Crystal record: In4Bi2SbSe (I-42m)

This crystal was derived from In4Sb3Se (I-42m) by replacing 66.7% of the Sb by Bi in an ordered pattern.

r2SCAN: meta-GGA DFT, gave the structure
PBEsol: plane-wave DFT, relaxed for itself
SevenNet-0: machine-learned potential, relaxed for itself

Computing times, on virtual CPUs of a shared AMD EPYC server
Method | k-points | One run
r2SCAN | 8×8×8 | 3 min on 1 CPU
PBEsol | 8×8×8 | 2.1 min on 1 CPU
SevenNet-0 | n/a | under 1 s on 1 CPU
One run is the wall time to compute the 8-atom cell from scratch, at fixed geometry with those k-points, plus any analysis of its bands, orbitals and charges, which differs between methods.

The density of states is a broadened average over interpolated bands, and can be 20% or more from the value at the Fermi level itself.

Tetragonal, I-42m (No. 121), with a = 6.680 Å, c = 13.169 Å
Se 2b (0, 0, 1/2)
In 8i (0.255, 0.255, 0.1199)
Sb 2a (0, 0, 0)
Bi 4d (0, 1/2, 1/4)

Formation energy (eV/atom): r2SCAN gives −0.180, PBEsol gives −0.038, SevenNet-0 gives −0.140
Volume per atom (Å³): r2SCAN gives 36.73, PBEsol gives 36.01, SevenNet-0 gives 37.63
Bulk modulus (GPa): PBEsol gives 37, SevenNet-0 gives 33
Density of states within 0.4 eV of E_F (states/eV per atom): r2SCAN gives 0.27, PBEsol gives 0.28
Shear modulus (GPa): PBEsol gives 10, SevenNet-0 gives 8
Debye temperature from elasticity (K): PBEsol gives 128, SevenNet-0 gives 118

It has no band gap in r2SCAN.

At 0 K, r2SCAN finds no imaginary vibration at the zone centre. Its r2SCAN energy of mixing from In4Sb3Se and In4Bi3Se in the I-42m structure is +6 meV/atom.